Computed properties of SrCa2Bi2 (P-3m1)

SrCa2Bi2 was modelled from SrCa2As2 (P-3m1) by replacing As by Bi.

Method
We optimised the atoms and lattice with plane-wave r2SCAN in our DFT code, keeping the symmetry. For comparison we relaxed it with PBEsol (our DFT code).

Computing times, on virtual CPUs of a shared AMD EPYC server
Method | k-points | One run
r2SCAN (our DFT code) | 6×6×3 | 18 s on 1 CPU
PBEsol (our DFT code) | 6×6×3 | 13 s on 1 CPU
r2SCAN+SOC (our DFT code) | 6×6×3 | 37 s on 1 CPU
HSE06 (VASP) | 3×3×2 | not given
N12-SX (VASP) | 3×3×2 | not given
One run is the wall time to compute the 5-atom cell from scratch, at fixed geometry with those k-points, plus any analysis of its bands, orbitals and charges, which differs between methods.

Spin-orbit coupling is left out of the properties listed below, though the crystal holds Bi. For the thermal conductivity, force constants were fitted to randomly displaced supercells, with k-meshes of their own, for the phonons' Boltzmann equation with three-phonon, four-phonon and isotope scattering. The crystal is perfect, ordered and at its 0 K volume, and conduction and scattering by electrons are left out. With r2SCAN or PBEsol, half of about 90 measured crystals came within a fifth and nine in ten within a factor of 2, not counting the softest and most anharmonic, for which no value is given. A random alloy can conduct several times less than an ordered one, and tens of times less if its masses differ widely. A learned potential lacks long-range dipole forces, and is typically 10 to 25% from DFT.

Structure
The crystal is trigonal (P-3m1). Its primitive cell in JSON:
{"lattice_angstrom": [[5.2126, 0.0, 0.0], [-2.6063, 4.5143, 0.0], [0.0, 0.0, 8.1236]], "species": ["Ca", "Ca", "Bi", "Bi", "Sr"], "fractional": [[0.3333, 0.6667, 0.3551], [0.6667, 0.3333, 0.6449], [0.3333, 0.6667, 0.7633], [0.6667, 0.3333, 0.2367], [0.0, 0.0, 0.0]]}

Stability
At 0 K, r2SCAN finds no imaginary vibration at the zone centre.

Properties
Method | Band gap (eV) | Formation energy (eV/atom) | Volume per atom (Å³) | Mean lattice thermal conductivity at 300 K (W/(m K))
r2SCAN | 1.49 | −1.098 | 38.23 | 2.29
PBEsol | 0.89 | −0.909 | 36.83 | n/a

In r2SCAN the gap is direct; the valence edge is mainly Bi p. AFQMC in our DFT code has no result, as its inner shells' bands lie among the outer ones, which alone are walked.